Computed properties of TaPdTe4 (Cm)

This crystal was modelled from VPdTe4 (Cm) by replacing V by Ta.

Method
r2SCAN+rVV10: meta-GGA DFT (VASP), gave the structure
rev-vdW-DF2: plane-wave DFT (VASP), relaxed for itself

Computing times, on virtual CPUs of a shared Intel Xeon server
Method | k-points | One run
r2SCAN+rVV10 (VASP) | 10×7×10 | 3.1 min on 12 CPUs
rev-vdW-DF2 (VASP) | 10×7×10 | 2 min on 8 CPUs
One run is the wall time to compute the 6-atom cell from scratch, at fixed geometry with those k-points, plus any analysis of its bands, orbitals and charges, which differs between methods.

The density of states is a broadened average over interpolated bands, and can be 20% or more from the value at the Fermi level itself.

Properties
Property | Method and value
Formation energy (eV/atom) | r2SCAN+rVV10 gives −0.330, rev-vdW-DF2 gives −0.283
Volume per atom (Å³) | r2SCAN+rVV10 gives 26.67, rev-vdW-DF2 gives 26.08
Density of states at E_F (states/eV per atom) | r2SCAN+rVV10 gives 0.54, rev-vdW-DF2 gives 0.55

It has no band gap in r2SCAN+rVV10, and the states at the Fermi level are mainly Te p, Pd d and Ta d.

Structure
The crystal is monoclinic, Cm (No. 8), with a = 14.105 Å, b = 3.819 Å, c = 6.486 Å, β = 113.7°. Its sites are Ta 2a (0.4898, 0, 0.595); Pd 2a (0.9994, 0, 0.998); Te 2a (0.1003, 0, 0.458), 2a (0.3875, 0, 0.110), 2a (0.6468, 0, 0.996), 2a (0.8457, 0, 0.579).